Cs3InBr4 (I4/mmm)

Cs3InBr4 was modelled from K3InBr4 (I4/mmm) by replacing K by Cs.

Method
We optimised the atoms and lattice with plane-wave HSE06 in VASP, keeping the symmetry. For comparison we relaxed it with r2SCAN (VASP) and the machine-learned potential PET-OMAD-S.

Computing times, on virtual CPUs of a shared Intel Xeon server
Method | k-points | One run
HSE06 (VASP) | 2×2×2 | 6 min on 2 CPUs
r2SCAN (VASP) | 5×5×5 | 5.9 min on 2 CPUs
r2SCAN-L (VASP) | 5×5×5 | 3.9 min on 2 CPUs
PET-OMAD-S | n/a | under 1 s on 1 CPU
One run is the wall time to compute the 8-atom cell from scratch, at fixed geometry with those k-points, plus any analysis of its bands, orbitals and charges, which differs between methods. Semilocal runs correct the energies, forces and stresses of HSE06 (VASP) for a coarse k-mesh, and a single run's time leaves them out.

A machine-learned potential finds that this structure, once disturbed, distorts and gains at least 13 meV per atom. The formation energy's elemental references include the Br2 molecule. The HSE06 k-mesh is coarse, which can put its gap about 0.1 eV off.

Structure
The crystal is tetragonal (I4/mmm). Its primitive cell in POSCAR format:
Cs3InBr4
1.0
-3.605 3.605 7.1762
3.605 -3.605 7.1762
3.605 3.605 -7.1762
Cs Br In
3 4 1
Direct
0 0 0
0.75 0.25 0.5
0.25 0.75 0.5
0.5 0 0.5
0 0.5 0.5
0.267 0.267 0
0.733 0.733 0
0.5 0.5 0

Properties
Band gap (eV): HSE06 gives 3.79, r2SCAN gives 3.24
Formation energy (eV/atom): HSE06 gives −1.650, r2SCAN gives −1.772, PET-OMAD-S gives −1.568
Volume per atom (Å³): HSE06 gives 46.63, r2SCAN gives 45.85, PET-OMAD-S gives 43.33
Bulk modulus (GPa): HSE06 gives 12, r2SCAN gives 14, PET-OMAD-S gives 15
Harmonic-mean electron mass (m_e): r2SCAN gives 0.689

In HSE06 the gap is nearly direct; the conduction edge is mainly In p. Local-orbital LDA in the program SIESTA disagrees on the volume per atom, giving 39.53 Å³.

Stability
At 0 K, PBEsol in the program VASP finds it unstable, with imaginary vibration at the zone centre (down to 52i cm⁻¹).